Relaxed structures: Mg4La2PtAg

Films of Mg4La2PtAg with (110) faces were cut to different thicknesses. Each has the bulk's composition, and bare surfaces. Indices refer to the conventional cell of the ordered crystal (Amm2). The in-plane lattice was held at the bulk's, and all atoms relaxed.

Mg4La2PtAg (Amm2), relaxed in r2SCAN+D3(BJ):
{"group": "Amm2", "cell": {"a": 8.217, "b": 4.437, "c": 10.449}, "sites": [["Ag", "2b", 0.5, 0, 0.1672], ["La", "2a", 0, 0, 0.9983], ["La", "2b", 0.5, 0, 0.8806], ["Mg", "4c", 0.1883, 0, 0.2856], ["Mg", "4c", 0.2976, 0, 0.591], ["Pt", "2a", 0, 0, 0.7156]]}

The (110) surface of Mg4La2PtAg (Amm2), 3.9 Å film, relaxed in r2SCAN:
16
Lattice="9.4278 0 0 0 10.5208 0 0 0 16.5107" pbc="T T F"
Mg 3.208 7.634 6.805
La 4.645 0.669 7.134
Mg 9.063 1.099 7.09
Mg 8.348 8.361 7.175
Mg 5.372 5.114 7.298
La 1.523 4.353 7.423
Pt 2.124 1.689 8.205
Ag 5.649 8.062 8.222
Ag 6.921 2.801 8.289
Pt 1.019 6.949 8.305
La 1.62 9.613 9.088
Mg 7.199 10.374 9.213
Mg 4.223 3.101 9.336
La 7.926 5.929 9.376
Mg 3.508 6.36 9.421
Mg 9.363 2.374 9.706

The (110) surface of Mg4La2PtAg (Amm2), 3.9 Å film, relaxed in PBEsol:
16
Lattice="9.3381 0 0 0 10.4124 0 0 0 16.5107" pbc="T T F"
Mg 3.148 7.59 6.8
Mg 8.98 1.097 7.088
La 4.602 0.617 7.175
Mg 8.247 8.276 7.175
Mg 5.331 5.076 7.262
La 1.534 4.304 7.424
Pt 2.121 1.664 8.197
Ag 5.587 7.976 8.229
Ag 6.865 2.77 8.282
Pt 0.992 6.87 8.314
La 1.579 9.51 9.087
Mg 7.121 10.282 9.248
Mg 4.204 3.07 9.336
La 7.849 5.823 9.335
Mg 3.471 6.303 9.422
Mg 9.303 2.384 9.711

The (110) surface of Mg4La2PtAg (Amm2), 3.9 Å film, relaxed in r2SCAN+D3(BJ):
16
Lattice="9.3388 0 0 0 10.4489 0 0 0 16.5107" pbc="T T F"
Mg 3.163 7.567 6.786
La 4.64 0.678 7.089
Mg 8.973 1.062 7.098
Mg 8.248 8.301 7.19
Mg 5.346 5.09 7.26
La 1.45 4.316 7.398
Pt 2.116 1.673 8.192
Ag 5.554 8.041 8.234
Ag 6.898 2.817 8.277
Pt 0.997 6.897 8.319
La 1.664 9.54 9.113
Mg 4.204 3.076 9.32
Mg 7.107 10.314 9.25
La 7.812 5.903 9.422
Mg 3.479 6.287 9.413
Mg 9.289 2.343 9.725

The (110) surface of Mg4La2PtAg (Amm2), 5.8 Å film, relaxed in r2SCAN:
24
Lattice="9.4278 0 0 0 10.5208 0 0 0 18.4522" pbc="T T F"
Ag 6.302 2.532 6.419
Mg 7.032 5.712 6.803
Mg 2.639 8.199 6.807
Mg 8.638 1.021 7.293
La 1.021 5.004 7.383
Mg 3.683 2.661 7.531
Mg 9.045 8.191 7.886
La 5.647 9.935 7.886
Mg 4.388 6.139 8.111
Pt 1.03 2.552 8.296
La 2.095 0.059 9.226
La 6.809 3.251 9.226
Ag 6.809 7.062 9.226
Pt 2.095 7.201 9.226
Pt 3.161 2.552 10.156
Mg 9.23 6.139 10.342
Mg 4.573 8.191 10.566
La 7.972 9.935 10.566
Mg 0.508 2.661 10.921
La 3.17 5.004 11.069
Mg 4.981 1.021 11.159
Mg 6.586 5.712 11.649
Mg 1.552 8.199 11.645
Ag 7.317 2.532 12.033

The (110) surface of Mg4La2PtAg (Amm2), 5.8 Å film, relaxed in PBEsol:
24
Lattice="9.3381 0 0 0 10.4124 0 0 0 18.4522" pbc="T T F"
Ag 6.261 2.539 6.437
Mg 7.015 5.573 6.827
Mg 2.684 8.137 6.822
Mg 8.555 1.019 7.292
La 1.077 4.985 7.376
Mg 3.65 2.599 7.486
Mg 8.975 8.12 7.893
La 5.588 9.884 7.958
Mg 4.368 5.992 8.153
Pt 1.001 2.563 8.342
La 2.075 0.061 9.226
La 6.745 3.195 9.226
Ag 6.745 7.015 9.226
Pt 2.075 7.118 9.226
Pt 3.15 2.563 10.11
Mg 9.121 5.992 10.299
La 7.901 9.884 10.494
Mg 4.514 8.12 10.559
Mg 0.501 2.599 10.966
La 3.074 4.985 11.076
Mg 4.935 1.019 11.161
Mg 6.474 5.573 11.625
Mg 1.467 8.137 11.63
Ag 7.228 2.539 12.015

The (110) surface of Mg4La2PtAg (Amm2), 5.8 Å film, relaxed in r2SCAN+D3(BJ):
24
Lattice="9.3388 0 0 0 10.4489 0 0 0 18.4522" pbc="T T F"
Ag 6.255 2.563 6.41
Mg 6.93 5.658 6.771
Mg 2.601 8.149 6.794
Mg 8.553 1.004 7.277
La 0.986 4.976 7.365
Mg 3.636 2.642 7.501
Mg 8.94 8.133 7.872
La 5.585 9.856 7.89
Mg 4.328 6.085 8.111
Pt 0.99 2.545 8.325
La 2.076 0.05 9.226
La 6.745 3.223 9.226
Ag 6.745 6.968 9.226
Pt 2.076 7.168 9.226
Pt 3.162 2.545 10.128
Mg 9.162 6.085 10.341
Mg 4.55 8.133 10.58
La 7.905 9.856 10.562
Mg 0.515 2.642 10.951
La 3.166 4.976 11.087
Mg 4.937 1.004 11.175
Mg 6.56 5.658 11.681
Mg 1.55 8.149 11.658
Ag 7.235 2.563 12.043

The (110) surface of Mg4La2PtAg (Amm2), 7.8 Å film, relaxed in r2SCAN:
32
Lattice="9.4278 0 0 0 10.5208 0 0 0 20.3938" pbc="T T F"
Mg 6.967 6.124 6.518
Mg 2.538 8.176 6.654
Ag 5.798 2.047 7.273
La 5.767 9.377 7.277
La 0.848 5.045 7.463
Pt 1.088 2.349 7.775
Mg 9.038 8.262 7.896
Mg 4.236 6.097 7.972
Mg 8.248 1.065 8.239
Mg 3.521 2.999 8.535
Pt 1.972 7.368 9.082
La 2.011 0.026 9.222
Ag 6.761 7.027 9.162
La 6.809 4.016 9.414
Mg 5.359 0.973 9.953
Mg 4.461 8.272 10.141
Mg 0.778 3.011 10.253
Mg 9.307 6.233 10.441
La 7.857 9.277 10.979
Ag 7.905 1.767 11.232
La 3.228 5.286 11.171
Pt 3.266 2.108 11.312
Mg 1.718 8.26 11.858
Mg 6.418 6.325 12.155
Mg 1.003 0.836 12.421
Mg 5.628 3.002 12.497
Pt 4.151 7.609 12.619
La 4.39 10.305 12.931
La 8.9 4.116 13.116
Ag 8.869 7.307 13.121
Mg 2.7 2.916 13.74
Mg 7.699 0.864 13.876

The (110) surface of Mg4La2PtAg (Amm2), 7.8 Å film, relaxed in PBEsol:
32
Lattice="9.3381 0 0 0 10.4124 0 0 0 20.3938" pbc="T T F"
Mg 6.938 6.035 6.546
Mg 2.486 8.124 6.658
Ag 5.757 1.999 7.293
La 5.702 9.257 7.339
La 0.862 5.014 7.523
Pt 1.09 2.308 7.76
Mg 8.95 8.21 7.938
Mg 4.204 6.033 7.989
Mg 8.177 1.027 8.269
Mg 3.506 2.981 8.526
Pt 1.968 7.309 9.113
La 2.003 0.029 9.236
Ag 6.699 6.954 9.177
La 6.762 3.97 9.395
Mg 5.324 0.958 9.948
Mg 0.764 2.992 10.229
Mg 4.425 8.198 10.165
Mg 9.203 6.164 10.446
La 7.765 9.177 10.998
Ag 7.828 1.748 11.217
La 3.185 5.235 11.157
Pt 3.221 2.102 11.281
Mg 1.683 8.187 11.868
Mg 6.35 6.233 12.125
Mg 0.985 0.827 12.405
Mg 5.577 3.004 12.456
Pt 4.099 7.514 12.634
La 4.327 10.22 12.871
La 8.824 4.051 13.054
Ag 8.769 7.205 13.101
Mg 2.703 2.918 13.736
Mg 7.589 0.829 13.848

The (110) surface of Mg4La2PtAg (Amm2), 7.8 Å film, relaxed in r2SCAN+D3(BJ):
32
Lattice="9.3388 0 0 0 10.4489 0 0 0 20.3938" pbc="T T F"
Mg 6.85 6.04 6.514
Mg 2.471 8.129 6.644
Ag 5.744 2.067 7.249
La 5.672 9.316 7.259
La 0.811 5.016 7.447
Pt 1.051 2.328 7.768
Mg 8.921 8.21 7.897
Mg 4.168 6.061 7.976
Mg 8.146 1.031 8.251
Mg 3.478 2.984 8.529
Pt 1.938 7.342 9.093
La 1.981 0.022 9.226
Ag 6.683 6.97 9.155
La 6.754 3.978 9.413
Mg 5.312 0.959 9.945
Mg 4.416 8.228 10.146
Mg 0.773 3.004 10.248
Mg 9.216 6.184 10.449
La 7.774 9.202 10.98
Ag 7.844 1.745 11.238
La 3.208 5.246 11.168
Pt 3.251 2.117 11.301
Mg 1.711 8.208 11.865
Mg 6.381 6.256 12.143
Mg 1.021 0.836 12.417
Mg 5.607 2.986 12.497
Pt 4.138 7.553 12.625
La 4.378 10.24 12.946
La 8.856 4.092 13.134
Ag 8.784 7.292 13.144
Mg 2.718 2.904 13.75
Mg 7.678 0.815 13.88

The (110) surface of Mg4La2PtAg (Amm2), 9.7 Å film, relaxed in r2SCAN:
40
Lattice="9.4278 0 0 0 10.5208 0 0 0 22.3353" pbc="T T F"
Mg 7.124 6.206 6.513
Mg 2.509 8.218 6.674
Ag 5.77 1.901 7.253
La 5.739 9.308 7.279
La 0.996 5.061 7.356
Pt 1.079 2.364 7.779
Mg 4.275 6.166 8.015
Mg 9.05 8.238 7.98
Mg 8.274 0.955 8.215
Mg 3.555 3.019 8.503
La 2.059 0.041 9.225
La 6.991 4.005 9.15
Ag 6.724 7.058 9.223
Pt 2.04 7.43 9.157
Mg 5.347 0.928 9.941
Mg 0.719 3.061 10.222
Mg 9.333 6.229 10.387
Mg 4.481 8.304 10.404
Ag 7.857 1.733 11.168
Pt 3.143 2.149 11.168
La 3.143 5.302 11.168
La 7.857 9.256 11.168
Mg 6.381 6.229 11.948
Mg 1.806 8.304 11.932
Mg 5.567 3.061 12.113
Mg 0.94 0.928 12.394
La 4.227 0.041 13.111
Ag 8.99 7.058 13.112
La 8.723 4.005 13.185
Pt 4.246 7.43 13.179
Mg 2.731 3.019 13.832
Mg 7.44 0.955 14.12
Mg 2.011 6.166 14.32
Mg 6.664 8.238 14.355
Pt 5.207 2.364 14.557
La 5.29 5.061 14.979
Ag 0.516 1.901 15.082
La 0.547 9.308 15.056
Mg 3.777 8.218 15.661
Mg 8.59 6.206 15.823

The (110) surface of Mg4La2PtAg (Amm2), 9.7 Å film, relaxed in PBEsol:
40
Lattice="9.3381 0 0 0 10.4124 0 0 0 22.3353" pbc="T T F"
Mg 7.072 6.13 6.53
Mg 2.481 8.159 6.691
Ag 5.721 1.855 7.288
La 1 5.048 7.443
La 5.682 9.19 7.351
Pt 1.064 2.357 7.816
Mg 4.252 6.081 8.039
Mg 8.97 8.187 8.022
Mg 8.199 0.917 8.255
Mg 3.544 3.007 8.522
La 6.96 3.942 9.141
La 2.05 0.055 9.247
Ag 6.68 6.972 9.228
Pt 2.033 7.356 9.189
Mg 5.311 0.9 9.956
Mg 0.71 3.057 10.26
Mg 9.235 6.144 10.422
Mg 4.453 8.233 10.419
Ag 7.782 1.71 11.168
Pt 3.113 2.12 11.168
La 3.113 5.256 11.168
La 7.782 9.146 11.168
Mg 6.33 6.144 11.913
Mg 1.774 8.233 11.917
Mg 5.517 3.057 12.075
Mg 0.916 0.9 12.379
La 4.177 0.055 13.088
Ag 8.885 6.972 13.107
Pt 4.193 7.356 13.146
La 8.604 3.942 13.194
Mg 2.682 3.007 13.813
Mg 7.366 0.917 14.08
Mg 1.974 6.081 14.297
Mg 6.594 8.187 14.313
Pt 5.163 2.357 14.52
La 5.226 5.048 14.892
Ag 0.505 1.855 15.047
La 0.545 9.19 14.985
Mg 3.746 8.159 15.645
Mg 8.492 6.13 15.805

The (110) surface of Mg4La2PtAg (Amm2), 9.7 Å film, relaxed in r2SCAN+D3(BJ):
40
Lattice="9.3388 0 0 0 10.4489 0 0 0 22.3353" pbc="T T F"
Mg 6.996 6.135 6.511
Mg 2.432 8.172 6.665
Ag 5.695 1.909 7.244
La 0.942 5.026 7.346
La 5.64 9.248 7.268
Pt 1.04 2.332 7.755
Mg 4.199 6.125 8.016
Mg 8.926 8.185 7.981
Mg 8.162 0.932 8.241
Mg 3.496 3.007 8.505
La 2.025 0.032 9.228
La 6.897 3.976 9.163
Ag 6.641 7.008 9.223
Pt 2 7.399 9.168
Mg 5.29 0.921 9.942
Mg 0.704 3.041 10.203
Mg 9.232 6.18 10.39
Mg 4.435 8.254 10.404
Ag 7.783 1.713 11.168
Pt 3.113 2.159 11.168
La 3.113 5.265 11.168
La 7.783 9.189 11.168
Mg 6.334 6.18 11.945
Mg 1.792 8.254 11.932
Mg 5.523 3.041 12.133
Mg 0.937 0.921 12.393
La 4.202 0.032 13.107
Ag 8.925 7.008 13.112
La 8.669 3.976 13.172
Pt 4.227 7.399 13.168
Mg 2.731 3.007 13.83
Mg 7.404 0.932 14.094
Mg 2.028 6.125 14.32
Mg 6.64 8.185 14.354
Pt 5.187 2.332 14.58
La 5.285 5.026 14.99
Ag 0.532 1.909 15.092
La 0.587 9.248 15.067
Mg 3.795 8.172 15.67
Mg 8.57 6.135 15.824
